Relaxed structures: GaInSb2

The amount of Si in GaInSb2 was varied, by putting it in place of one Ga atom in cells of 36 and 16 atoms. In each cell the atoms and the lattice relaxed.

Si substituting for Ga in GaInSb2 (P3m1), 11.1% Si, relaxed in LDA (VASP):
{"group": "R3m", "cell": {"a": 13.279, "c": 21.767}, "sites": [["Ga", "3a", 0, 0, 0.1671], ["Ga", "3a", 0, 0, 0.5011], ["Ga", "18c", 0.0008, 0.3321, 0.167], ["In", "9b", 0.2209, 0.1105, 0.998], ["In", "9b", 0.2214, 0.1107, 0.3324], ["In", "9b", 0.2215, 0.4431, 0.3342], ["Sb", "3a", 0, 0, 0.046], ["Sb", "3a", 0, 0, 0.3803], ["Sb", "3a", 0, 0, 0.7151], ["Sb", "9b", 0.2213, 0.1106, 0.5387], ["Sb", "9b", 0.2214, 0.1107, 0.2041], ["Sb", "9b", 0.2219, 0.111, 0.869], ["Sb", "18c", 0.0004, 0.3321, 0.0459], ["Si", "3a", 0, 0, 0.8349]]}

Si substituting for Ga in GaInSb2 (P3m1), 25% Si, relaxed in LDA (VASP):
16
Lattice="-3.8518 -7.212 2.2228 3.8509 -7.212 -2.2243 7.6949 0.0009 4.4336" pbc="T T T"
In 5.127 -7.131 -0.014
Ga 0.012 -3.601 0.021
Sb 0.007 -0.977 0.012
Sb 1.286 -11.553 2.227
Ga 3.873 -10.821 2.192
Sb 3.871 -8.193 2.197
In 1.284 -7.257 2.224
In 8.984 -7.21 2.212
Sb 1.276 -4.456 2.211
Ga 3.814 -3.609 2.227
Sb 3.819 -0.981 2.228
Sb 5.112 -11.612 4.447
Si 7.689 -10.892 4.423
Sb 7.689 -8.274 4.424
In 5.126 -7.21 4.439
Sb 5.146 -4.4 4.428
